Relaxed structures: TiSi

Biaxial strain was applied to TiSi in the (100) plane. Positive strain is tensile. The atoms and the rest of the lattice relaxed, so that the only stress is the imposed one.

TiSi (Pnma), -2.4% biaxial strain in the (100) plane, relaxed in PBE (GPAW):
{"group": "Pnma", "cell": {"a": 6.686, "b": 3.563, "c": 4.89}, "sites": [["Si", "4c", 0.0428, 0.25, 0.6494], ["Ti", "4c", 0.1806, 0.25, 0.1295]]}

TiSi (Pnma), -1.2% biaxial strain in the (100) plane, relaxed in PBE (GPAW):
{"group": "Pnma", "cell": {"a": 6.609, "b": 3.607, "c": 4.951}, "sites": [["Si", "4c", 0.0436, 0.25, 0.6476], ["Ti", "4c", 0.1782, 0.25, 0.129]]}

TiSi (Pnma), +1.2% biaxial strain in the (100) plane, relaxed in PBE (GPAW):
{"group": "Pnma", "cell": {"a": 6.472, "b": 3.694, "c": 5.071}, "sites": [["Si", "4c", 0.0448, 0.25, 0.6447], ["Ti", "4c", 0.1742, 0.25, 0.1286]]}

TiSi (Pnma), +2.4% biaxial strain in the (100) plane, relaxed in PBE (GPAW):
{"group": "Pnma", "cell": {"a": 6.409, "b": 3.738, "c": 5.131}, "sites": [["Si", "4c", 0.0452, 0.25, 0.6436], ["Ti", "4c", 0.1723, 0.25, 0.1285]]}

TiSi (Pnma), +2.4% biaxial strain in the (100) plane, other dimensions held, relaxed in PBE (GPAW):
{"group": "Pnma", "cell": {"a": 6.538, "b": 3.738, "c": 5.131}, "sites": [["Si", "4c", 0.0447, 0.25, 0.6445], ["Ti", "4c", 0.1742, 0.25, 0.1287]]}
